Crystal record: MgBe2ZnSe4 (P-42m)

MgBe2ZnSe4 was modelled from MgCd2ZnSe4 (P-42m; itself made from Cd3ZnSe4 by substitution) by replacing Cd by Be.

Method
The geometry is from r2SCAN (our DFT code, 500 eV cutoff) under symmetry constraints. Values from the hybrid HSE06 (our DFT code), PBEsol (our DFT code) and the machine-learned potential PET-OMat-S follow a separate relaxation.

Computing times, on virtual CPUs of a shared AMD EPYC server
Method | k-points | One run
r2SCAN (our DFT code) | 6×6×6 | 61 s on 1 CPU
PBEsol (our DFT code) | 6×6×6 | 35 s on 1 CPU
HSE06 (our DFT code) | 3×3×3 | 46 s on 1 CPU
HSEsol (VASP) | 3×3×3 | not given
PET-OMat-S | n/a | under 1 s on 1 CPU
One run is the wall time to compute the 8-atom cell from scratch, at fixed geometry with those k-points, plus any analysis of its bands, orbitals and charges, which differs between methods. Semilocal runs correct the energies, forces and stresses of HSE06 (our DFT code) and HSEsol (VASP) for a coarse k-mesh, and a single run's time leaves them out.

The HSE06 k-mesh is coarse, which can put its gap about 0.05 eV off.

Structure
The crystal is tetragonal, P-42m (No. 111), with a = 5.435 Å, c = 5.599 Å. Its sites are Mg 1d (1/2, 1/2, 0); Zn 1a (0, 0, 0); Se 4n (0.245, 0.245, 0.281); Be 2f (0, 1/2, 1/2). Mg has 4 Se at 2.51 Å; Be has 4 Se at 2.28 Å; Zn has 4 Se at 2.45 Å.

Stability
At 0 K, r2SCAN finds no imaginary vibration at the zone centre.

Properties
Property | r2SCAN | HSE06 | PBEsol | PET-OMat-S
Band gap (eV) | 3.06 | 3.50 | 2.39 | n/a
Formation energy (eV/atom) | −0.990 | −0.980 | −0.817 | −0.838
Volume per atom (Å³) | 20.67 | 20.68 | 20.34 | 21.11
Bulk modulus (GPa) | n/a | n/a | 66 | 60
Harmonic-mean electron mass (m_e) | 0.239 | 0.233 | 0.206 | n/a
Harmonic-mean hole mass (m_e) | 0.41 | 0.39 | 0.37 | n/a
Shear modulus (GPa) | n/a | n/a | 31 | 31
Debye temperature from elasticity (K) | n/a | n/a | 325 | 326
Highest TO phonon at Γ (cm⁻¹) | 508 | n/a | 510 | 501

In r2SCAN the gap is direct; the valence edge is mainly Se p; the conduction edge is mainly Zn s and Se s.